Relaxed structures: Ti4GaC2S

In Ti4GaC2S, every S atom was replaced by O or Se. Each began in the structure of Ti4GaC2S, and the atoms and the lattice relaxed within its symmetry.

Ti4GaC2S (P-6m2), relaxed in PBEsol (our DFT code):
{"group": "P-6m2", "cell": {"a": 3.105, "c": 12.201}, "sites": [["C", "2h", "1/3", "2/3", 0.2671], ["Ga", "1e", "2/3", "1/3", 0], ["S", "1b", 0, 0, 0.5], ["Ti", "2g", 0, 0, 0.1773], ["Ti", "2i", "2/3", "1/3", 0.3619]]}

Ti4GaC2S (P-6m2), relaxed in SG4 (VASP):
{"group": "P-6m2", "cell": {"a": 3.101, "c": 12.217}, "sites": [["C", "2h", "1/3", "2/3", 0.2674], ["Ga", "1e", "2/3", "1/3", 0], ["S", "1b", 0, 0, 0.5], ["Ti", "2g", 0, 0, 0.1775], ["Ti", "2i", "2/3", "1/3", 0.3621]]}

Ti4GaC2S (P-6m2), relaxed in LDA+U (VASP):
{"group": "P-6m2", "cell": {"a": 3.123, "c": 12.207}, "sites": [["C", "2h", "1/3", "2/3", 0.2655], ["Ga", "1e", "2/3", "1/3", 0], ["S", "1b", 0, 0, 0.5], ["Ti", "2g", 0, 0, 0.1744], ["Ti", "2i", "2/3", "1/3", 0.3611]]}

Ti4GaC2S (P-6m2), relaxed in HSEsol (our DFT code):
{"group": "P-6m2", "cell": {"a": 3.091, "c": 12.168}, "sites": [["C", "2h", "1/3", "2/3", 0.2675], ["Ga", "1e", "2/3", "1/3", 0], ["S", "1b", 0, 0, 0.5], ["Ti", "2g", 0, 0, 0.1779], ["Ti", "2i", "2/3", "1/3", 0.3615]]}

Ti4GaC2S (P-6m2), relaxed in HSE06 (our DFT code):
{"group": "P-6m2", "cell": {"a": 3.114, "c": 12.263}, "sites": [["C", "2h", "1/3", "2/3", 0.2678], ["Ga", "1e", "2/3", "1/3", 0], ["S", "1b", 0, 0, 0.5], ["Ti", "2g", 0, 0, 0.1785], ["Ti", "2i", "2/3", "1/3", 0.3613]]}

Ti4GaC2O (P-6m2), relaxed in PBEsol (our DFT code):
{"group": "P-6m2", "cell": {"a": 3.003, "c": 11.794}, "sites": [["C", "2h", "1/3", "2/3", 0.2827], ["Ga", "1e", "2/3", "1/3", 0], ["O", "1b", 0, 0, 0.5], ["Ti", "2g", 0, 0, 0.1858], ["Ti", "2i", "2/3", "1/3", 0.3814]]}

Ti4GaC2O (P-6m2), relaxed in SG4 (VASP):
{"group": "P-6m2", "cell": {"a": 3.002, "c": 11.811}, "sites": [["C", "2h", "1/3", "2/3", 0.2828], ["Ga", "1e", "2/3", "1/3", 0], ["O", "1b", 0, 0, 0.5], ["Ti", "2g", 0, 0, 0.1858], ["Ti", "2i", "2/3", "1/3", 0.3813]]}

Ti4GaC2O (P-6m2), relaxed in LDA+U (VASP):
{"group": "P-6m2", "cell": {"a": 3.022, "c": 11.781}, "sites": [["C", "2h", "1/3", "2/3", 0.2814], ["Ga", "1e", "2/3", "1/3", 0], ["O", "1b", 0, 0, 0.5], ["Ti", "2g", 0, 0, 0.1831], ["Ti", "2i", "2/3", "1/3", 0.3814]]}

Ti4GaC2O (P-6m2), relaxed in HSEsol (our DFT code):
{"group": "P-6m2", "cell": {"a": 2.988, "c": 11.741}, "sites": [["C", "2h", "1/3", "2/3", 0.283], ["Ga", "1e", "2/3", "1/3", 0], ["O", "1b", 0, 0, 0.5], ["Ti", "2g", 0, 0, 0.186], ["Ti", "2i", "2/3", "1/3", 0.3811]]}

Ti4GaC2O (P-6m2), relaxed in HSE06 (our DFT code):
{"group": "P-6m2", "cell": {"a": 3.01, "c": 11.83}, "sites": [["C", "2h", "1/3", "2/3", 0.2832], ["Ga", "1e", "2/3", "1/3", 0], ["O", "1b", 0, 0, 0.5], ["Ti", "2g", 0, 0, 0.1864], ["Ti", "2i", "2/3", "1/3", 0.3804]]}

Ti4GaC2Se (P-6m2), relaxed in PBEsol (our DFT code):
{"group": "P-6m2", "cell": {"a": 3.136, "c": 12.415}, "sites": [["C", "2h", "1/3", "2/3", 0.2616], ["Ga", "1e", "2/3", "1/3", 0], ["Se", "1b", 0, 0, 0.5], ["Ti", "2g", 0, 0, 0.1737], ["Ti", "2i", "2/3", "1/3", 0.3529]]}

Ti4GaC2Se (P-6m2), relaxed in SG4 (VASP):
{"group": "P-6m2", "cell": {"a": 3.132, "c": 12.434}, "sites": [["C", "2h", "1/3", "2/3", 0.2618], ["Ga", "1e", "2/3", "1/3", 0], ["Se", "1b", 0, 0, 0.5], ["Ti", "2g", 0, 0, 0.1739], ["Ti", "2i", "2/3", "1/3", 0.3531]]}

Ti4GaC2Se (P-6m2), relaxed in LDA+U (VASP):
{"group": "P-6m2", "cell": {"a": 3.153, "c": 12.415}, "sites": [["C", "2h", "1/3", "2/3", 0.26], ["Ga", "1e", "2/3", "1/3", 0], ["Se", "1b", 0, 0, 0.5], ["Ti", "2g", 0, 0, 0.1708], ["Ti", "2i", "2/3", "1/3", 0.3525]]}

Ti4GaC2Se (P-6m2), relaxed in HSEsol (our DFT code):
{"group": "P-6m2", "cell": {"a": 3.121, "c": 12.376}, "sites": [["C", "2h", "1/3", "2/3", 0.2622], ["Ga", "1e", "2/3", "1/3", 0], ["Se", "1b", 0, 0, 0.5], ["Ti", "2g", 0, 0, 0.1745], ["Ti", "2i", "2/3", "1/3", 0.3533]]}

Ti4GaC2Se (P-6m2), relaxed in HSE06 (our DFT code):
{"group": "P-6m2", "cell": {"a": 3.144, "c": 12.474}, "sites": [["C", "2h", "1/3", "2/3", 0.2624], ["Ga", "1e", "2/3", "1/3", 0], ["Se", "1b", 0, 0, 0.5], ["Ti", "2g", 0, 0, 0.1751], ["Ti", "2i", "2/3", "1/3", 0.3531]]}
